Relaxed structures: SrLaAsS

Films of SrLaAsS with (11-20) faces were cut to different thicknesses. Each has the bulk's composition, and bare surfaces. The in-plane lattice was held at the bulk's, and all atoms relaxed.

SrLaAsS (R3m), relaxed in HSE06 (VASP):
{"group": "R3m", "cell": {"a": 4.343, "c": 21.195}, "sites": [["As", "3a", 0, 0, 0.7555], ["La", "3a", 0, 0, 0.4986], ["S", "3a", 0, 0, 0.2469], ["Sr", "3a", 0, 0, 0.0002]]}

SrLaAsS (R3m), relaxed in PBEsol (Quantum ESPRESSO):
{"group": "R3m", "cell": {"a": 4.302, "c": 20.904}, "sites": [["As", "3a", 0, 0, 0.7552], ["La", "3a", 0, 0, 0.4994], ["S", "3a", 0, 0, 0.247], ["Sr", "3a", 0, 0, 0.9996]]}

The (11-20) surface of SrLaAsS (R3m), 4.3 Å film, relaxed in HSE06 (VASP):
8
Lattice="7.4945 0.0097 0 -2.5251 7.0846 0 0 0 15.1521" pbc="T T F"
As 1.363 1.751 6.439
Sr -1.259 3.574 6.671
S 3.64 5.349 6.693
La 1.208 7.061 6.816
La 2.471 3.519 8.336
Sr 0.004 0.031 8.481
S 4.903 1.807 8.459
As 0.1 5.293 8.713

The (11-20) surface of SrLaAsS (R3m), 4.3 Å film, relaxed in PBEsol (Quantum ESPRESSO):
8
Lattice="7.3975 -0.0001 0 -2.5016 7.0185 0 0 0 15.1521" pbc="T T F"
As 1.34 1.741 6.464
Sr -1.258 3.548 6.661
S 3.589 5.283 6.718
La 1.195 6.984 6.771
S 4.84 1.773 8.434
La 2.445 3.474 8.381
Sr -0.007 0.038 8.492
As 0.089 5.25 8.688

The (11-20) surface of SrLaAsS (R3m), 4.3 Å film, relaxed in r2SCAN (VASP):
8
Lattice="7.509 0.0069 0 -2.5327 7.1058 0 0 0 15.1521" pbc="T T F"
As 1.363 1.762 6.458
Sr -1.268 3.583 6.662
S 3.65 5.356 6.695
La 1.21 7.082 6.795
La 2.477 3.529 8.357
Sr -0.001 0.03 8.49
S 4.916 1.803 8.457
As 0.097 5.315 8.694

The (11-20) surface of SrLaAsS (R3m), 6.5 Å film, relaxed in HSE06 (VASP):
12
Lattice="7.4945 0.0097 0 -2.5251 7.0846 0 0 0 17.3042" pbc="T T F"
As 1.516 1.729 6.366
Sr 6.106 3.609 6.572
S 3.613 5.367 6.678
La 1.238 7.062 6.656
Sr 0.028 0.05 8.652
S 4.942 1.746 8.652
La 2.439 3.493 8.652
As 0.019 5.317 8.652
S 3.613 5.367 10.626
La 1.238 7.062 10.649
Sr 6.106 3.609 10.733
As 1.516 1.729 10.938

The (11-20) surface of SrLaAsS (R3m), 6.5 Å film, relaxed in PBEsol (Quantum ESPRESSO):
12
Lattice="7.3975 -0.0001 0 -2.5016 7.0185 0 0 0 17.3042" pbc="T T F"
As 1.482 1.725 6.389
Sr 6.017 3.551 6.593
S 3.568 5.314 6.701
La 1.234 6.977 6.652
Sr 0.019 0.062 8.652
S 4.863 1.715 8.652
La 2.408 3.46 8.652
As 0.003 5.276 8.652
S 3.568 5.314 10.603
Sr 6.017 3.551 10.711
La 1.234 6.977 10.653
As 1.482 1.725 10.916

The (11-20) surface of SrLaAsS (R3m), 6.5 Å film, relaxed in r2SCAN (VASP):
12
Lattice="7.509 0.0069 0 -2.5327 7.1058 0 0 0 17.3042" pbc="T T F"
As 1.509 1.737 6.372
Sr 6.124 3.607 6.569
La 1.242 7.078 6.64
S 3.616 5.384 6.674
Sr 0.025 0.051 8.652
S 4.955 1.753 8.652
La 2.442 3.506 8.652
As 0.015 5.336 8.652
S 3.616 5.384 10.63
Sr 6.124 3.607 10.735
La 1.242 7.078 10.664
As 1.509 1.737 10.932

The (11-20) surface of SrLaAsS (R3m), 8.6 Å film, relaxed in HSE06 (VASP):
16
Lattice="7.4945 0.0097 0 -2.5251 7.0846 0 0 0 19.4562" pbc="T T F"
As 1.436 1.736 6.375
Sr 6.192 3.573 6.597
La 3.765 0.01 6.713
S 3.618 5.358 6.682
Sr 0.013 0.031 8.549
La 2.441 3.498 8.457
S 4.932 1.765 8.569
As 0.053 5.34 8.612
As 1.316 1.798 10.845
Sr -1.25 3.573 10.907
S 3.67 5.307 10.887
La 1.179 7.04 10.999
La 2.502 3.552 12.743
S 4.881 1.815 12.774
Sr 7.455 0.031 12.86
As 0.173 5.278 13.081

The (11-20) surface of SrLaAsS (R3m), 8.6 Å film, relaxed in PBEsol (Quantum ESPRESSO):
16
Lattice="7.3975 -0.0001 0 -2.5016 7.0185 0 0 0 19.4562" pbc="T T F"
As 1.408 1.717 6.432
Sr 6.095 3.525 6.626
La 3.735 0 6.706
S 3.57 5.302 6.714
La 2.419 3.471 8.507
Sr 0.001 0.03 8.583
S 4.863 1.731 8.598
As 0.041 5.296 8.616
As 1.292 1.787 10.841
Sr -1.25 3.539 10.874
S 3.612 5.24 10.858
La 1.169 6.981 10.949
S 4.821 1.793 12.742
Sr 7.345 0.016 12.83
La 2.485 3.509 12.751
As 0.157 5.226 13.025

The (11-20) surface of SrLaAsS (R3m), 8.6 Å film, relaxed in r2SCAN (VASP):
16
Lattice="7.509 0.0069 0 -2.5327 7.1058 0 0 0 19.4562" pbc="T T F"
As 1.433 1.742 6.384
Sr 6.199 3.577 6.588
La 3.774 0.006 6.688
S 3.627 5.37 6.681
La 2.446 3.511 8.467
Sr 0.01 0.031 8.558
S 4.945 1.766 8.571
As 0.051 5.359 8.599
As 1.318 1.806 10.857
Sr -1.256 3.584 10.899
S 3.678 5.319 10.885
La 1.18 7.064 10.989
S 4.893 1.817 12.776
La 2.507 3.559 12.769
Sr 7.466 0.024 12.868
As 0.167 5.295 13.073
